Trigonal OsP6O12 from first principles

OsP6O12 was built from RuBi6O12 (R-3) by replacing Ru by Os, then replacing Bi by P.

The geometry is from r2SCAN+D3(BJ) (VASP, 520 eV cutoff) under symmetry constraints. Values from optPBE-vdW (VASP) follow a separate relaxation.

Computing times, on virtual CPUs of a shared AMD EPYC server
Method | k-points | One run
r2SCAN+D3(BJ) (VASP) | 5×5×5 | 5.2 min on 12 CPUs
optPBE-vdW (VASP) | 5×5×5 | 3.1 min on 12 CPUs
HSE06+D3(BJ) (VASP) | 3×3×3 | 15 min on 16 CPUs
One run is the wall time to compute the 19-atom cell from scratch, at fixed geometry with those k-points, plus any analysis of its bands, orbitals and charges, which differs between methods.

r2SCAN+D3(BJ) tends to overstate a metal's moments. The formation energy's elemental references include orthorhombic P. optPBE-vdW is a nonlocal van der Waals functional whose exchange was fitted to molecular dimers. The density of states is a broadened average over interpolated bands, and can be 20% or more from the value at the Fermi level itself. The spins were started parallel, and another order may lie lower.

Trigonal, R-3 (No. 148, hexagonal axes), with a = 10.143 Å, c = 9.040 Å
O 18f (0.1238, 0.1574, 0.347), 18f (0.1733, 0.0366, 0.126)
Os 3a (0, 0, 0)
P 18f (0.1850, 0.0396, 0.301)

Property | Method and value
Formation energy (eV/atom) | r2SCAN+D3(BJ) gives −1.523
Spin moment per atom (μB) | r2SCAN+D3(BJ) gives 0.11, optPBE-vdW gives 0.11
Volume per atom (Å³) | r2SCAN+D3(BJ) gives 14.13, optPBE-vdW gives 14.72
Density of states within 0.4 eV of E_F (states/eV per atom) | r2SCAN+D3(BJ) gives 0.26, optPBE-vdW gives 0.29

It has no band gap in r2SCAN+D3(BJ), and the states at the Fermi level are mainly O p and P p.